Relaxed structures: BaSi2

In BaSi2, every Si atom was replaced by C, As, Sb or Au. Each began in the structure of BaSi2, and the atoms and the lattice relaxed within its symmetry.

BaSi2 (P6/mmm), relaxed in PW91 (Quantum ESPRESSO):
{"group": "P6/mmm", "cell": {"a": 4.181, "c": 5.053}, "sites": [["Ba", "1a", 0, 0, 0], ["Si", "2d", "1/3", "2/3", 0.5]]}

BaSi2 (P6/mmm), relaxed in TPSS (VASP):
{"group": "P6/mmm", "cell": {"a": 4.108, "c": 5.07}, "sites": [["Ba", "1a", 0, 0, 0], ["Si", "2d", "1/3", "2/3", 0.5]]}

BaSi2 (P6/mmm), relaxed in PBE+D3 (CP2K):
{"group": "P6/mmm", "cell": {"a": 4.104, "c": 5.037}, "sites": [["Ba", "1a", 0, 0, 0], ["Si", "2d", "1/3", "2/3", 0.5]]}

BaC2 (P6/mmm), unstable to distortion according to a learned potential, relaxed in r2SCAN (VASP) (doubtful):
{"group": "P6/mmm", "cell": {"a": 3.006, "c": 4.765}, "sites": [["Ba", "1a", 0, 0, 0], ["C", "2d", "1/3", "2/3", 0.5]]}

BaC2 (P6/mmm), unstable to distortion according to a learned potential, relaxed in PBEsol (VASP):
{"group": "P6/mmm", "cell": {"a": 2.963, "c": 4.708}, "sites": [["Ba", "1a", 0, 0, 0], ["C", "2d", "1/3", "2/3", 0.5]]}

BaC2 (P6/mmm), unstable to distortion according to a learned potential, relaxed in PW91 (Quantum ESPRESSO):
{"group": "P6/mmm", "cell": {"a": 3.025, "c": 4.792}, "sites": [["Ba", "1a", 0, 0, 0], ["C", "2d", "1/3", "2/3", 0.5]]}

BaC2 (P6/mmm), unstable to distortion according to a learned potential, relaxed in TPSS (VASP):
{"group": "P6/mmm", "cell": {"a": 3.02, "c": 4.719}, "sites": [["Ba", "1a", 0, 0, 0], ["C", "2d", "1/3", "2/3", 0.5]]}

BaC2 (P6/mmm), unstable to distortion according to a learned potential, relaxed in PBE+D3 (CP2K):
{"group": "P6/mmm", "cell": {"a": 3.019, "c": 4.759}, "sites": [["Ba", "1a", 0, 0, 0], ["C", "2d", "1/3", "2/3", 0.5]]}

BaAs2 (P6/mmm), unstable to distortion according to a learned potential, relaxed in r2SCAN (VASP):
{"group": "P6/mmm", "cell": {"a": 4.617, "c": 4.656}, "sites": [["As", "2d", "1/3", "2/3", 0.5], ["Ba", "1a", 0, 0, 0]]}

BaAs2 (P6/mmm), unstable to distortion according to a learned potential, relaxed in PBEsol (VASP):
{"group": "P6/mmm", "cell": {"a": 4.567, "c": 4.561}, "sites": [["As", "2d", "1/3", "2/3", 0.5], ["Ba", "1a", 0, 0, 0]]}

BaAs2 (P6/mmm), unstable to distortion according to a learned potential, relaxed in PW91 (Quantum ESPRESSO):
{"group": "P6/mmm", "cell": {"a": 4.646, "c": 4.662}, "sites": [["As", "2d", "1/3", "2/3", 0.5], ["Ba", "1a", 0, 0, 0]]}

BaAs2 (P6/mmm), unstable to distortion according to a learned potential, relaxed in TPSS (VASP):
{"group": "P6/mmm", "cell": {"a": 4.632, "c": 4.612}, "sites": [["As", "2d", "1/3", "2/3", 0.5], ["Ba", "1a", 0, 0, 0]]}

BaAs2 (P6/mmm), unstable to distortion according to a learned potential, relaxed in PBE+D3 (CP2K):
{"group": "P6/mmm", "cell": {"a": 4.604, "c": 4.623}, "sites": [["As", "2d", "1/3", "2/3", 0.5], ["Ba", "1a", 0, 0, 0]]}

BaSb2 (P6/mmm), unstable to distortion according to a learned potential, relaxed in r2SCAN (VASP):
{"group": "P6/mmm", "cell": {"a": 5.17, "c": 4.748}, "sites": [["Ba", "1a", 0, 0, 0], ["Sb", "2d", "1/3", "2/3", 0.5]]}

BaSb2 (P6/mmm), unstable to distortion according to a learned potential, relaxed in PW91 (Quantum ESPRESSO):
{"group": "P6/mmm", "cell": {"a": 5.194, "c": 4.722}, "sites": [["Ba", "1a", 0, 0, 0], ["Sb", "2d", "1/3", "2/3", 0.5]]}

BaSb2 (P6/mmm), unstable to distortion according to a learned potential, relaxed in TPSS (VASP):
{"group": "P6/mmm", "cell": {"a": 5.18, "c": 4.656}, "sites": [["Ba", "1a", 0, 0, 0], ["Sb", "2d", "1/3", "2/3", 0.5]]}

BaSb2 (P6/mmm), unstable to distortion according to a learned potential, relaxed in PBE+D3 (CP2K):
{"group": "P6/mmm", "cell": {"a": 5.185, "c": 4.658}, "sites": [["Ba", "1a", 0, 0, 0], ["Sb", "2d", "1/3", "2/3", 0.5]]}

BaAu2 (P6/mmm), relaxed in r2SCAN (VASP):
{"group": "P6/mmm", "cell": {"a": 4.86, "c": 4.141}, "sites": [["Au", "2d", "1/3", "2/3", 0.5], ["Ba", "1a", 0, 0, 0]]}

BaAu2 (P6/mmm), relaxed in PBEsol (VASP):
{"group": "P6/mmm", "cell": {"a": 4.801, "c": 4.047}, "sites": [["Au", "2d", "1/3", "2/3", 0.5], ["Ba", "1a", 0, 0, 0]]}

BaAu2 (P6/mmm), relaxed in PW91 (Quantum ESPRESSO):
{"group": "P6/mmm", "cell": {"a": 4.893, "c": 4.191}, "sites": [["Au", "2d", "1/3", "2/3", 0.5], ["Ba", "1a", 0, 0, 0]]}

BaAu2 (P6/mmm), relaxed in TPSS (VASP):
{"group": "P6/mmm", "cell": {"a": 4.878, "c": 4.063}, "sites": [["Au", "2d", "1/3", "2/3", 0.5], ["Ba", "1a", 0, 0, 0]]}

BaAu2 (P6/mmm), relaxed in PBE+D3 (CP2K):
{"group": "P6/mmm", "cell": {"a": 4.884, "c": 4.016}, "sites": [["Au", "2d", "1/3", "2/3", 0.5], ["Ba", "1a", 0, 0, 0]]}

BaAs2 (P6/mmm), held on the lattice of BaSi2, relaxed in r2SCAN (VASP):
{"group": "P6/mmm", "cell": {"a": 4.114, "c": 5.117}, "sites": [["As", "2d", "1/3", "2/3", 0.5], ["Ba", "1a", 0, 0, 0]]}

BaAs2 (P6/mmm), held on the lattice of BaSi2, relaxed in PBEsol (VASP):
{"group": "P6/mmm", "cell": {"a": 4.092, "c": 4.994}, "sites": [["As", "2d", "1/3", "2/3", 0.5], ["Ba", "1a", 0, 0, 0]]}

BaAs2 (P6/mmm), held on the lattice of BaSi2, relaxed in PW91 (Quantum ESPRESSO):
{"group": "P6/mmm", "cell": {"a": 4.182, "c": 5.053}, "sites": [["As", "2d", "1/3", "2/3", 0.5], ["Ba", "1a", 0, 0, 0]]}

BaAs2 (P6/mmm), held on the lattice of BaSi2, relaxed in TPSS (VASP):
{"group": "P6/mmm", "cell": {"a": 4.108, "c": 5.07}, "sites": [["As", "2d", "1/3", "2/3", 0.5], ["Ba", "1a", 0, 0, 0]]}

BaAs2 (P6/mmm), held on the lattice of BaSi2, relaxed in PBE+D3 (CP2K):
{"group": "P6/mmm", "cell": {"a": 4.105, "c": 5.037}, "sites": [["As", "2d", "1/3", "2/3", 0.5], ["Ba", "1a", 0, 0, 0]]}
